Relaxed structures: Al2SiTe

Films of Al2SiTe with (110) faces were cut to different thicknesses. Each has the bulk's composition, and bare surfaces. Indices refer to the conventional cell of the ordered crystal (I-42d). The in-plane lattice was held at the bulk's, and all atoms relaxed.

The (110) surface of Al2SiTe (I-42d), 6.3 Å film, relaxed in HSE06:
12
Lattice="7.2899 0.0018 0 -2.4342 6.8715 0 0 0 17.5739" pbc="T T F"
Si 6.077 3.332 6.239
Te 3.649 0.122 6.704
Al -1.004 5.561 7.055
Al 3.908 2.84 7.216
Al -0.126 2.87 8.412
Te 7.144 0.105 8.787
Si 2.202 3.596 8.787
Al 2.109 6.033 9.162
Al 3.485 2.241 10.358
Al -0.722 5.962 10.519
Te 5.96 3.394 10.87
Si 3.746 0.032 11.335

The (110) surface of Al2SiTe (I-42d), 6.3 Å film, relaxed in PBEsol:
12
Lattice="7.2754 -0.0004 0 -2.4315 6.857 0 0 0 17.5739" pbc="T T F"
Si 6.076 3.337 6.21
Te 3.674 0.153 6.733
Al -0.97 5.547 7.09
Al 3.922 2.872 7.245
Al -0.145 2.87 8.393
Te 7.122 0.108 8.787
Si 2.178 3.6 8.787
Al 2.09 6.034 9.181
Al 3.448 2.201 10.329
Al -0.708 5.917 10.483
Te 5.928 3.343 10.841
Si 3.729 0.014 11.364

The (110) surface of Al2SiTe (I-42d), 6.3 Å film, relaxed in r2SCAN:
12
Lattice="7.2961 0.0036 0 -2.4346 6.878 0 0 0 17.5739" pbc="T T F"
Si 6.077 3.332 6.27
Te 3.647 0.112 6.661
Al -1.005 5.564 7.05
Al 3.897 2.82 7.211
Al -0.126 2.878 8.433
Te 7.149 0.107 8.787
Si 2.208 3.598 8.787
Al 2.107 6.039 9.141
Al 3.506 2.266 10.363
Al -0.719 5.97 10.524
Te 5.974 3.407 10.913
Si 3.751 0.04 11.304

The (110) surface of Al2SiTe (I-42d), 10.5 Å film, relaxed in HSE06:
20
Lattice="7.2899 0.0018 0 -2.4342 6.8715 0 0 0 21.7716" pbc="T T F"
Si -1.16 3.276 6.322
Te 3.641 0.061 6.592
Al -0.972 5.507 7.134
Al 3.984 2.705 7.292
Al -0.012 2.818 8.433
Te 7.185 0.076 8.76
Si 2.301 3.533 8.804
Al 2.199 5.964 8.929
Al 3.443 2.499 10.712
Si 3.553 0.066 10.886
Te 6.022 3.474 10.886
Al -1.211 6.228 11.059
Al 2.397 6.245 12.843
Si 7.157 0.089 12.967
Te 2.323 3.51 13.012
Al -0.233 2.507 13.338
Al -1.225 5.65 14.48
Al 4.203 2.515 14.637
Te 1.153 6.856 15.18
Si -1.047 3.435 15.45

The (110) surface of Al2SiTe (I-42d), 10.5 Å film, relaxed in PBEsol:
20
Lattice="7.2754 -0.0004 0 -2.4315 6.857 0 0 0 21.7716" pbc="T T F"
Si -1.15 3.248 6.324
Te 3.637 0.067 6.594
Al -0.952 5.47 7.176
Al 3.989 2.695 7.337
Al -0.026 2.809 8.449
Te 7.161 0.072 8.759
Si 2.282 3.531 8.815
Al 2.18 5.96 8.932
Al 3.429 2.501 10.718
Si 3.536 0.072 10.886
Te 6.009 3.464 10.886
Al -1.221 6.218 11.053
Al 2.377 6.238 12.84
Si 7.132 0.097 12.957
Te 2.316 3.512 13.013
Al -0.234 2.514 13.323
Al -1.217 5.625 14.435
Al 4.224 2.497 14.596
Te 1.142 6.835 15.177
Si -1.023 3.427 15.448

The (110) surface of Al2SiTe (I-42d), 10.5 Å film, relaxed in r2SCAN:
20
Lattice="7.2961 0.0036 0 -2.4346 6.878 0 0 0 21.7716" pbc="T T F"
Si 6.128 3.283 6.323
Te 3.644 0.054 6.579
Al -0.974 5.509 7.122
Al 3.98 2.703 7.281
Al -0.012 2.828 8.426
Te 7.195 0.08 8.756
Si 2.305 3.536 8.797
Al 2.205 5.968 8.929
Al 3.445 2.498 10.706
Si 3.558 0.066 10.886
Te 6.027 3.479 10.886
Al -1.207 6.237 11.066
Al 2.404 6.25 12.843
Si 7.164 0.091 12.974
Te 2.325 3.51 13.015
Al -0.238 2.507 13.346
Al -1.221 5.664 14.49
Al 4.209 2.522 14.649
Te 1.163 6.866 15.192
Si -1.051 3.446 15.448

The (110) surface of Al2SiTe (I-42d), 14.7 Å film, relaxed in HSE06:
28
Lattice="7.2899 0.0018 0 -2.4342 6.8715 0 0 0 25.9693" pbc="T T F"
Si -1.143 3.264 6.304
Te 3.672 0.046 6.592
Al -0.94 5.489 7.136
Al 4.004 2.693 7.282
Al 0.019 2.787 8.4
Te 7.229 0.052 8.782
Si 2.321 3.519 8.795
Al 2.234 5.949 8.926
Al 3.442 2.488 10.712
Te 6.018 3.454 10.834
Si 3.593 0.063 10.88
Al -1.152 6.188 11.087
Al 2.466 6.232 12.811
Si 7.232 0.042 12.985
Te 2.336 3.502 12.985
Al -0.194 2.466 13.158
Al -1.361 5.891 14.883
Te 3.611 0.047 15.135
Si 5.997 3.466 15.089
Al 3.661 2.798 15.257
Al -0.005 2.779 17.043
Te 7.222 0.042 17.187
Si 2.314 3.51 17.174
Al 2.235 5.924 17.57
Al 3.656 2.199 18.687
Al -0.632 5.925 18.834
Te 6.039 3.397 19.377
Si 1.398 6.86 19.665

The (110) surface of Al2SiTe (I-42d), 14.7 Å film, relaxed in PBEsol:
28
Lattice="7.2754 -0.0004 0 -2.4315 6.857 0 0 0 25.9693" pbc="T T F"
Si -1.137 3.237 6.309
Te 3.672 0.053 6.603
Al -0.916 5.451 7.183
Al 4.005 2.687 7.328
Al 0 2.776 8.418
Te 7.213 0.045 8.797
Si 2.296 3.518 8.808
Al 2.223 5.945 8.936
Al 3.423 2.49 10.715
Te 6 3.438 10.835
Si 3.586 0.07 10.887
Al -1.149 6.169 11.087
Al 2.46 6.222 12.813
Si 7.222 0.037 12.985
Te 2.32 3.5 12.985
Al -0.199 2.459 13.156
Al -1.354 5.878 14.882
Te 3.608 0.052 15.135
Si 5.976 3.453 15.082
Al 3.641 2.798 15.254
Al -0.017 2.775 17.034
Te 7.212 0.043 17.172
Si 2.295 3.517 17.161
Al 2.228 5.929 17.551
Al 3.65 2.184 18.641
Al -0.6 5.898 18.786
Te 6.021 3.378 19.366
Si 1.413 6.847 19.661

The (110) surface of Al2SiTe (I-42d), 14.7 Å film, relaxed in r2SCAN:
28
Lattice="7.2961 0.0036 0 -2.4346 6.878 0 0 0 25.9693" pbc="T T F"
Si -1.149 3.27 6.308
Te 3.677 0.042 6.574
Al -0.94 5.494 7.122
Al 4.001 2.691 7.27
Al 0.021 2.801 8.395
Te 7.24 0.058 8.775
Si 2.326 3.524 8.788
Al 2.242 5.955 8.921
Al 3.446 2.489 10.705
Te 6.025 3.461 10.839
Si 3.597 0.064 10.873
Al -1.149 6.198 11.088
Al 2.472 6.24 12.804
Si 7.238 0.044 12.985
Te 2.34 3.505 12.985
Al -0.194 2.466 13.166
Al -1.364 5.893 14.882
Te 3.613 0.047 15.131
Si 6.004 3.47 15.096
Al 3.667 2.802 15.264
Al -0.002 2.779 17.048
Te 7.226 0.039 17.194
Si 2.317 3.511 17.182
Al 2.229 5.926 17.575
Al 3.662 2.211 18.699
Al -0.631 5.932 18.847
Te 6.051 3.402 19.395
Si 1.396 6.872 19.661

The (110) surface of Al2SiTe (I-42d), 18.9 Å film, relaxed in HSE06:
36
Lattice="7.2899 0.0018 0 -2.4342 6.8715 0 0 0 30.1669" pbc="T T F"
Si -1.128 3.252 6.303
Te 3.684 0.035 6.58
Al -0.928 5.479 7.13
Al 4.02 2.679 7.283
Al 0.036 2.778 8.398
Te 7.24 0.042 8.773
Si 2.338 3.507 8.799
Al 2.247 5.938 8.913
Al 3.459 2.478 10.718
Te 6.036 3.447 10.833
Si 3.602 0.05 10.865
Al -1.143 6.18 11.079
Al 2.483 6.21 12.784
Si 7.24 0.037 12.976
Te 2.367 3.483 13.003
Al -0.172 2.46 13.154
Al -1.377 5.89 14.886
Te 3.594 0.037 15.083
Si 6.026 3.471 15.083
Al 3.706 2.768 15.281
Al 0.052 2.777 17.013
Te 7.226 0.044 17.164
Si 2.378 3.472 17.191
Al 2.261 5.894 17.383
Al 3.511 2.451 19.087
Si 3.585 0.025 19.302
Te 6.052 3.469 19.334
Al -1.186 6.22 19.448
Al 2.438 6.208 21.254
Si 7.194 0.063 21.368
Te 2.373 3.47 21.394
Al -0.179 2.474 21.769
Al -1.188 5.624 22.884
Al 4.244 2.482 23.037
Te 1.191 6.824 23.587
Si -1.014 3.413 23.864

The (110) surface of Al2SiTe (I-42d), 18.9 Å film, relaxed in PBEsol:
36
Lattice="7.2754 -0.0004 0 -2.4315 6.857 0 0 0 30.1669" pbc="T T F"
Si -1.121 3.225 6.315
Te 3.683 0.042 6.594
Al -0.904 5.441 7.182
Al 4.022 2.671 7.336
Al 0.02 2.768 8.423
Te 7.223 0.036 8.79
Si 2.316 3.505 8.821
Al 2.234 5.933 8.926
Al 3.443 2.479 10.732
Te 6.02 3.432 10.841
Si 3.592 0.055 10.874
Al -1.144 6.163 11.083
Al 2.472 6.198 12.789
Si 7.225 0.032 12.978
Te 2.358 3.479 13.017
Al -0.172 2.452 13.158
Al -1.375 5.877 14.882
Te 3.584 0.038 15.083
Si 6.014 3.46 15.083
Al 3.699 2.76 15.285
Al 0.053 2.771 17.009
Te 7.206 0.043 17.15
Si 2.374 3.465 17.189
Al 2.25 5.884 17.378
Al 3.506 2.447 19.084
Si 3.57 0.024 19.293
Te 6.043 3.464 19.326
Al -1.195 6.212 19.435
Al 2.42 6.197 21.241
Si 7.168 0.074 21.346
Te 2.37 3.466 21.377
Al -0.18 2.485 21.744
Al -1.183 5.602 22.831
Al 4.267 2.461 22.985
Te 1.182 6.8 23.573
Si -0.992 3.408 23.852

The (110) surface of Al2SiTe (I-42d), 18.9 Å film, relaxed in r2SCAN:
36
Lattice="7.2961 0.0036 0 -2.4346 6.878 0 0 0 30.1669" pbc="T T F"
Si -1.136 3.257 6.303
Te 3.688 0.03 6.563
Al -0.929 5.483 7.113
Al 4.016 2.677 7.267
Al 0.037 2.79 8.389
Te 7.25 0.048 8.764
Si 2.343 3.511 8.787
Al 2.254 5.943 8.908
Al 3.463 2.479 10.708
Te 6.042 3.453 10.833
Si 3.607 0.05 10.859
Al -1.14 6.19 11.079
Al 2.49 6.219 12.778
Si 7.247 0.04 12.975
Te 2.371 3.487 12.999
Al -0.172 2.461 13.157
Al -1.378 5.893 14.883
Te 3.597 0.038 15.083
Si 6.031 3.476 15.083
Al 3.712 2.774 15.283
Al 0.054 2.781 17.01
Te 7.232 0.045 17.168
Si 2.38 3.475 17.192
Al 2.262 5.898 17.389
Al 3.512 2.451 19.088
Si 3.589 0.025 19.308
Te 6.057 3.474 19.334
Al -1.183 6.226 19.459
Al 2.444 6.212 21.259
Si 7.201 0.063 21.38
Te 2.374 3.469 21.403
Al -0.187 2.473 21.778
Al -1.185 5.64 22.9
Al 4.249 2.488 23.054
Te 1.201 6.833 23.604
Si -1.019 3.423 23.864
